Relaxed structures: NiTe2

Films of NiTe2 were cut with (10-10) or (11-20) faces. Each has the bulk's composition, and bare surfaces. The in-plane lattice was held at the bulk's, and all atoms relaxed.

The (10-10) surface of NiTe2 (P-3m1), 10.0 Å film, relaxed in PBEsol (VASP):
9
Lattice="3.8279 0 0 0 5.1509 0 0 0 21.8698" pbc="T T F"
Te 0 1.406 6.62
Ni 1.914 0.189 7.688
Te 0 3.887 8.394
Te 1.914 1.298 9.985
Ni 0 0 10.935
Te 1.914 3.853 11.885
Te 0 1.264 13.476
Ni 1.914 4.962 14.182
Te 0 3.745 15.25

The (11-20) surface of NiTe2 (P-3m1), 9.6 Å film, relaxed in PBEsol (VASP):
15
Lattice="5.1509 0 0 0 6.63 0 0 0 20.6815" pbc="T T F"
Te 4.062 1.142 6.483
Te 1.089 5.488 6.483
Ni 0 3.315 6.802
Ni 0 0 8.466
Te 1.394 2.171 8.453
Te 3.757 4.459 8.453
Te 3.886 1.137 10.341
Ni 0 3.315 10.341
Te 1.265 5.493 10.341
Ni 0 0 12.216
Te 1.394 2.171 12.229
Te 3.757 4.459 12.229
Ni 0 3.315 13.88
Te 4.062 1.142 14.198
Te 1.089 5.488 14.198
